Computed properties of ZrNbGeSi (R3m)

This crystal was built from TiNbCSi (R3m; itself made from TiNbC2 by substitution) by replacing Ti by Zr, then replacing C by Ge.

Method
The geometry is from PBE (GPAW, 550 eV cutoff) under symmetry constraints. Values from the machine-learned potential PET-OMat-S follow a separate relaxation.

Computing times, on virtual CPUs of a shared server
Method | k-points | One run
PBE (GPAW) | 11×11×11 | 96 s on 4 CPUs
PET-OMat-S | n/a | under 1 s on 1 CPU
One run is the wall time to compute the 4-atom cell from scratch, at fixed geometry with those k-points, plus any analysis of its bands, orbitals and charges, which differs between methods.

The density of states is a broadened average over interpolated bands, and can be 20% or more from the value at the Fermi level itself. The Fermi velocity is from interpolated bands, which at times puts it 10 to 20% too low.

Structure
The crystal is trigonal (R3m). Its primitive cell in POSCAR format:
ZrNbGeSi
1.0
1.857 3.2164 0
-1.857 3.2164 0
0 -2.1443 6.2668
Ge Si Zr Nb
1 1 1 1
Direct
0.2538 0.2538 0.7615
0.746 0.746 0.2381
0.4967 0.4967 0.49
0.0034 0.0034 0.0103

Properties
Property | PBE | PET-OMat-S
Formation energy (eV/atom) | −0.466 | −0.470
Volume per atom (Å³) | 18.72 | 18.82
Bulk modulus (GPa) | n/a | 127
Density of states at E_F (states/eV per atom) | 0.59 | n/a
Mean Fermi velocity (10⁵ m/s) | 3.6 | n/a

It has no band gap in PBE, and the states at the Fermi level are mainly Nb d and Zr d.

Stability
At 0 K, PET-OMat-S finds no imaginary vibration in a supercell of 32 atoms.